Relaxed structures: Ge3SiO8

In Ge3SiO8, every Si atom was replaced by Sn or Hf. Each began in the structure of Ge3SiO8, and the atoms and the lattice relaxed within its symmetry.

Ge3SiO8 (Cmmm), relaxed in r2SCAN (our DFT code):
{"group": "Cmmm", "cell": {"a": 6.144, "b": 6.165, "c": 5.645}, "sites": [["Ge", "2b", 0, 0.5, 0], ["Ge", "4k", 0, 0, 0.2541], ["O", "4g", 0.1939, 0, 0], ["O", "4h", 0.2028, 0, 0.5], ["O", "8n", 0, 0.3102, 0.2614], ["Si", "2c", 0, 0.5, 0.5]]}

Ge3SiO8 (Cmmm), relaxed in r2SCAN-L (VASP):
{"group": "Cmmm", "cell": {"a": 6.168, "b": 6.19, "c": 5.682}, "sites": [["Ge", "2b", 0, 0.5, 0], ["Ge", "4k", 0, 0, 0.2546], ["O", "4g", 0.1937, 0, 0], ["O", "4h", 0.2033, 0, 0.5], ["O", "8n", 0, 0.3106, 0.2622], ["Si", "2c", 0, 0.5, 0.5]]}

Ge3SnO8 (Cmmm), relaxed in r2SCAN (our DFT code):
{"group": "Cmmm", "cell": {"a": 6.313, "b": 6.408, "c": 5.92}, "sites": [["Ge", "2b", 0, 0.5, 0], ["Ge", "4k", 0, 0, 0.2431], ["O", "4i", 0, 0.1947, 0], ["O", "4j", 0, 0.1817, 0.5], ["O", "8o", 0.2002, 0.5, 0.2336], ["Sn", "2c", 0, 0.5, 0.5]]}

Ge3HfO8 (Cmmm), relaxed in r2SCAN (our DFT code):
{"group": "Cmmm", "cell": {"a": 6.326, "b": 6.46, "c": 5.949}, "sites": [["Ge", "2b", 0, 0.5, 0], ["Ge", "4k", 0, 0, 0.2421], ["Hf", "2c", 0, 0.5, 0.5], ["O", "4i", 0, 0.1958, 0], ["O", "4j", 0, 0.1809, 0.5], ["O", "8o", 0.2017, 0.5, 0.2319]]}

Ge3HfO8 (Cmmm), relaxed in r2SCAN-L (VASP):
{"group": "Cmmm", "cell": {"a": 6.352, "b": 6.474, "c": 5.977}, "sites": [["Ge", "2b", 0, 0.5, 0], ["Ge", "4k", 0, 0, 0.2427], ["Hf", "2c", 0, 0.5, 0.5], ["O", "4i", 0, 0.1958, 0], ["O", "4j", 0, 0.1819, 0.5], ["O", "8o", 0.2011, 0.5, 0.2336]]}
